Relaxed structures: Hf2ZrS3Se3

Hydrostatic pressure was applied to Hf2ZrS3Se3. The atoms and the lattice relaxed at each pressure.

Hf2ZrS3Se3 (P3m1), relaxed in HSE06+D3 (VASP):
{"group": "P3m1", "cell": {"a": 3.69, "c": 18.56}, "sites": [["Hf", "1a", 0, 0, 0.3325], ["Hf", "1a", 0, 0, 0.9994], ["S", "1b", "1/3", "2/3", 0.0748], ["S", "1c", "2/3", "1/3", 0.5886], ["S", "1c", "2/3", "1/3", 0.924], ["Se", "1b", "1/3", "2/3", 0.4174], ["Se", "1b", "1/3", "2/3", 0.7516], ["Se", "1c", "2/3", "1/3", 0.2476], ["Zr", "1a", 0, 0, 0.6641]]}

Hf2ZrS3Se3 (P3m1), relaxed in rVV10 (our DFT code):
{"group": "P3m1", "cell": {"a": 3.741, "c": 18.067}, "sites": [["Hf", "1a", 0, 0, 0.3323], ["Hf", "1a", 0, 0, 0.9992], ["S", "1b", "1/3", "2/3", 0.0779], ["S", "1c", "2/3", "1/3", 0.5858], ["S", "1c", "2/3", "1/3", 0.9205], ["Se", "1b", "1/3", "2/3", 0.4214], ["Se", "1b", "1/3", "2/3", 0.7558], ["Se", "1c", "2/3", "1/3", 0.2433], ["Zr", "1a", 0, 0, 0.6639]]}

Hf2ZrS3Se3 (P3m1), relaxed in r2SCAN+D3(BJ) (our DFT code):
{"group": "P3m1", "cell": {"a": 3.703, "c": 18.105}, "sites": [["Hf", "1a", 0, 0, 0.3326], ["Hf", "1a", 0, 0, 0.9992], ["S", "1b", "1/3", "2/3", 0.0767], ["S", "1c", "2/3", "1/3", 0.5867], ["S", "1c", "2/3", "1/3", 0.9217], ["Se", "1b", "1/3", "2/3", 0.4197], ["Se", "1b", "1/3", "2/3", 0.7539], ["Se", "1c", "2/3", "1/3", 0.2455], ["Zr", "1a", 0, 0, 0.6641]]}

Hf2ZrS3Se3 (P3m1), relaxed in LDA (GPAW):
{"group": "P3m1", "cell": {"a": 3.618, "c": 17.478}, "sites": [["Hf", "1a", 0, 0, 0.3326], ["Hf", "1a", 0, 0, 0.999], ["S", "1b", "1/3", "2/3", 0.0802], ["S", "1c", "2/3", "1/3", 0.5834], ["S", "1c", "2/3", "1/3", 0.9179], ["Se", "1b", "1/3", "2/3", 0.4236], ["Se", "1b", "1/3", "2/3", 0.7577], ["Se", "1c", "2/3", "1/3", 0.2415], ["Zr", "1a", 0, 0, 0.6641]]}

Hf2ZrS3Se3 (P3m1), at 0.5 GPa, relaxed in HSE06+D3 (VASP):
{"group": "P3m1", "cell": {"a": 3.68, "c": 18.236}, "sites": [["Hf", "1a", 0, 0, 0.3324], ["Hf", "1a", 0, 0, 0.9994], ["S", "1b", "1/3", "2/3", 0.0762], ["S", "1c", "2/3", "1/3", 0.5872], ["S", "1c", "2/3", "1/3", 0.9225], ["Se", "1b", "1/3", "2/3", 0.4189], ["Se", "1b", "1/3", "2/3", 0.7533], ["Se", "1c", "2/3", "1/3", 0.246], ["Zr", "1a", 0, 0, 0.6641]]}

Hf2ZrS3Se3 (P3m1), at 0.5 GPa, relaxed in rVV10 (our DFT code):
{"group": "P3m1", "cell": {"a": 3.732, "c": 17.899}, "sites": [["Hf", "1a", 0, 0, 0.3323], ["Hf", "1a", 0, 0, 0.9992], ["S", "1b", "1/3", "2/3", 0.0787], ["S", "1c", "2/3", "1/3", 0.5849], ["S", "1c", "2/3", "1/3", 0.9197], ["Se", "1b", "1/3", "2/3", 0.4223], ["Se", "1b", "1/3", "2/3", 0.7567], ["Se", "1c", "2/3", "1/3", 0.2423], ["Zr", "1a", 0, 0, 0.6639]]}

Hf2ZrS3Se3 (P3m1), at 0.5 GPa, relaxed in r2SCAN+D3(BJ) (our DFT code):
{"group": "P3m1", "cell": {"a": 3.694, "c": 17.899}, "sites": [["Hf", "1a", 0, 0, 0.3325], ["Hf", "1a", 0, 0, 0.9992], ["S", "1b", "1/3", "2/3", 0.0777], ["S", "1c", "2/3", "1/3", 0.5858], ["S", "1c", "2/3", "1/3", 0.9208], ["Se", "1b", "1/3", "2/3", 0.4206], ["Se", "1b", "1/3", "2/3", 0.755], ["Se", "1c", "2/3", "1/3", 0.2443], ["Zr", "1a", 0, 0, 0.6641]]}

Hf2ZrS3Se3 (P3m1), at 0.5 GPa, relaxed in LDA (GPAW):
{"group": "P3m1", "cell": {"a": 3.608, "c": 17.337}, "sites": [["Hf", "1a", 0, 0, 0.3325], ["Hf", "1a", 0, 0, 0.999], ["S", "1b", "1/3", "2/3", 0.0811], ["S", "1c", "2/3", "1/3", 0.5825], ["S", "1c", "2/3", "1/3", 0.917], ["Se", "1b", "1/3", "2/3", 0.4245], ["Se", "1b", "1/3", "2/3", 0.7587], ["Se", "1c", "2/3", "1/3", 0.2406], ["Zr", "1a", 0, 0, 0.6642]]}

Hf2ZrS3Se3 (P3m1), at 1 GPa, relaxed in HSE06+D3 (VASP):
{"group": "P3m1", "cell": {"a": 3.671, "c": 17.995}, "sites": [["Hf", "1a", 0, 0, 0.3324], ["Hf", "1a", 0, 0, 0.9993], ["S", "1b", "1/3", "2/3", 0.0773], ["S", "1c", "2/3", "1/3", 0.5861], ["S", "1c", "2/3", "1/3", 0.9213], ["Se", "1b", "1/3", "2/3", 0.4201], ["Se", "1b", "1/3", "2/3", 0.7546], ["Se", "1c", "2/3", "1/3", 0.2447], ["Zr", "1a", 0, 0, 0.6642]]}

Hf2ZrS3Se3 (P3m1), at 1 GPa, relaxed in rVV10 (our DFT code):
{"group": "P3m1", "cell": {"a": 3.723, "c": 17.759}, "sites": [["Hf", "1a", 0, 0, 0.3322], ["Hf", "1a", 0, 0, 0.9992], ["S", "1b", "1/3", "2/3", 0.0795], ["S", "1c", "2/3", "1/3", 0.5842], ["S", "1c", "2/3", "1/3", 0.9189], ["Se", "1b", "1/3", "2/3", 0.423], ["Se", "1b", "1/3", "2/3", 0.7575], ["Se", "1c", "2/3", "1/3", 0.2415], ["Zr", "1a", 0, 0, 0.6639]]}

Hf2ZrS3Se3 (P3m1), at 1 GPa, relaxed in r2SCAN+D3(BJ) (our DFT code):
{"group": "P3m1", "cell": {"a": 3.686, "c": 17.736}, "sites": [["Hf", "1a", 0, 0, 0.3324], ["Hf", "1a", 0, 0, 0.9992], ["S", "1b", "1/3", "2/3", 0.0785], ["S", "1c", "2/3", "1/3", 0.585], ["S", "1c", "2/3", "1/3", 0.92], ["Se", "1b", "1/3", "2/3", 0.4214], ["Se", "1b", "1/3", "2/3", 0.7559], ["Se", "1c", "2/3", "1/3", 0.2434], ["Zr", "1a", 0, 0, 0.6641]]}

Hf2ZrS3Se3 (P3m1), at 1 GPa, relaxed in LDA (GPAW):
{"group": "P3m1", "cell": {"a": 3.598, "c": 17.229}, "sites": [["Hf", "1a", 0, 0, 0.3325], ["Hf", "1a", 0, 0, 0.9989], ["S", "1b", "1/3", "2/3", 0.0818], ["S", "1c", "2/3", "1/3", 0.5818], ["S", "1c", "2/3", "1/3", 0.9163], ["Se", "1b", "1/3", "2/3", 0.4252], ["Se", "1b", "1/3", "2/3", 0.7594], ["Se", "1c", "2/3", "1/3", 0.2398], ["Zr", "1a", 0, 0, 0.6642]]}

Hf2ZrS3Se3 (P3m1), at 2 GPa, relaxed in HSE06+D3 (VASP):
{"group": "P3m1", "cell": {"a": 3.654, "c": 17.636}, "sites": [["Hf", "1a", 0, 0, 0.3323], ["Hf", "1a", 0, 0, 0.9993], ["S", "1b", "1/3", "2/3", 0.0791], ["S", "1c", "2/3", "1/3", 0.5844], ["S", "1c", "2/3", "1/3", 0.9195], ["Se", "1b", "1/3", "2/3", 0.4219], ["Se", "1b", "1/3", "2/3", 0.7566], ["Se", "1c", "2/3", "1/3", 0.2427], ["Zr", "1a", 0, 0, 0.6642]]}

Hf2ZrS3Se3 (P3m1), at 2 GPa, relaxed in rVV10 (our DFT code):
{"group": "P3m1", "cell": {"a": 3.706, "c": 17.532}, "sites": [["Hf", "1a", 0, 0, 0.3322], ["Hf", "1a", 0, 0, 0.9992], ["S", "1b", "1/3", "2/3", 0.0807], ["S", "1c", "2/3", "1/3", 0.583], ["S", "1c", "2/3", "1/3", 0.9177], ["Se", "1b", "1/3", "2/3", 0.4242], ["Se", "1b", "1/3", "2/3", 0.7588], ["Se", "1c", "2/3", "1/3", 0.2402], ["Zr", "1a", 0, 0, 0.664]]}

Hf2ZrS3Se3 (P3m1), at 2 GPa, relaxed in LDA (GPAW):
{"group": "P3m1", "cell": {"a": 3.58, "c": 17.034}, "sites": [["Hf", "1a", 0, 0, 0.3324], ["Hf", "1a", 0, 0, 0.9989], ["S", "1b", "1/3", "2/3", 0.083], ["S", "1c", "2/3", "1/3", 0.5806], ["S", "1c", "2/3", "1/3", 0.9151], ["Se", "1b", "1/3", "2/3", 0.4265], ["Se", "1b", "1/3", "2/3", 0.7608], ["Se", "1c", "2/3", "1/3", 0.2384], ["Zr", "1a", 0, 0, 0.6643]]}
